Relaxed structures: SrHfO3

Biaxial strain was applied to SrHfO3 in the (001) plane. Positive strain is tensile. Indices refer to the conventional cell of the ordered crystal (Imma). The atoms and the rest of the lattice relaxed, so that the only stress is the imposed one.

SrHfO3 (Imma), relaxed in WC (SIESTA):
{"group": "Imma", "cell": {"a": 5.761, "b": 8.102, "c": 5.788}, "sites": [["Hf", "4a", 0, 0, 0], ["O", "4e", 0, 0.25, 0.0763], ["O", "8g", 0.25, 0.0416, 0.75], ["Sr", "4e", 0, 0.25, 0.5086]]}

SrHfO3 (Imma), -3% biaxial strain in the (001) plane, relaxed in PBE (GPAW):
{"group": "Imma", "cell": {"a": 5.671, "b": 7.963, "c": 5.964}, "sites": [["Hf", "4a", 0, 0, 0], ["O", "4e", 0, 0.25, 0.0868], ["O", "8g", 0.25, 0.0454, 0.75], ["Sr", "4e", 0, 0.25, 0.506]]}

SrHfO3 (Imma), -3% biaxial strain in the (001) plane, relaxed in WC (SIESTA):
{"group": "Imma", "cell": {"a": 5.588, "b": 7.859, "c": 5.899}, "sites": [["Hf", "4a", 0, 0, 0], ["O", "4e", 0, 0.25, 0.0864], ["O", "8g", 0.25, 0.045, 0.75], ["Sr", "4e", 0, 0.25, 0.5048]]}

SrHfO3 (Imma), -1.5% biaxial strain in the (001) plane, relaxed in PBE (GPAW):
{"group": "Imma", "cell": {"a": 5.758, "b": 8.086, "c": 5.909}, "sites": [["Hf", "4a", 0, 0, 0], ["O", "4e", 0, 0.25, 0.0821], ["O", "8g", 0.25, 0.0438, 0.75], ["Sr", "4e", 0, 0.25, 0.5077]]}

SrHfO3 (Imma), -1.5% biaxial strain in the (001) plane, relaxed in WC (SIESTA):
{"group": "Imma", "cell": {"a": 5.674, "b": 7.981, "c": 5.844}, "sites": [["Hf", "4a", 0, 0, 0], ["O", "4e", 0, 0.25, 0.0813], ["O", "8g", 0.25, 0.0433, 0.75], ["Sr", "4e", 0, 0.25, 0.5066]]}

SrHfO3 (Imma), +1.5% biaxial strain in the (001) plane, relaxed in PBE (GPAW):
{"group": "Imma", "cell": {"a": 5.934, "b": 8.332, "c": 5.796}, "sites": [["Hf", "4a", 0, 0, 0], ["O", "4e", 0, 0.25, 0.0736], ["O", "8g", 0.25, 0.0409, 0.75], ["Sr", "4e", 0, 0.25, 0.5116]]}

SrHfO3 (Imma), +1.5% biaxial strain in the (001) plane, relaxed in WC (SIESTA):
{"group": "Imma", "cell": {"a": 5.847, "b": 8.224, "c": 5.731}, "sites": [["Hf", "4a", 0, 0, 0], ["O", "4e", 0, 0.25, 0.0717], ["O", "8g", 0.25, 0.0401, 0.75], ["Sr", "4e", 0, 0.25, 0.5108]]}

SrHfO3 (Imma), +3% biaxial strain in the (001) plane, relaxed in PBE (GPAW):
{"group": "Imma", "cell": {"a": 6.021, "b": 8.455, "c": 5.74}, "sites": [["Hf", "4a", 0, 0, 0], ["O", "4e", 0, 0.25, 0.0699], ["O", "8g", 0.25, 0.0397, 0.75], ["Sr", "4e", 0, 0.25, 0.5137]]}

SrHfO3 (Imma), +3% biaxial strain in the (001) plane, relaxed in WC (SIESTA):
{"group": "Imma", "cell": {"a": 5.933, "b": 8.345, "c": 5.675}, "sites": [["Hf", "4a", 0, 0, 0], ["O", "4e", 0, 0.25, 0.0674], ["O", "8g", 0.25, 0.0388, 0.75], ["Sr", "4e", 0, 0.25, 0.5131]]}

SrHfO3 (Imma), +3% biaxial strain in the (001) plane, other dimensions held, relaxed in PBE (GPAW):
{"group": "Imma", "cell": {"a": 6.021, "b": 8.455, "c": 5.853}, "sites": [["Hf", "4a", 0, 0, 0], ["O", "4e", 0, 0.25, 0.0684], ["O", "8g", 0.25, 0.038, 0.75], ["Sr", "4e", 0, 0.25, 0.5115]]}

SrHfO3 (Imma), +3% biaxial strain in the (001) plane, other dimensions held, relaxed in WC (SIESTA):
{"group": "Imma", "cell": {"a": 5.933, "b": 8.345, "c": 5.788}, "sites": [["Hf", "4a", 0, 0, 0], ["O", "4e", 0, 0.25, 0.0663], ["O", "8g", 0.25, 0.0371, 0.75], ["Sr", "4e", 0, 0.25, 0.5109]]}
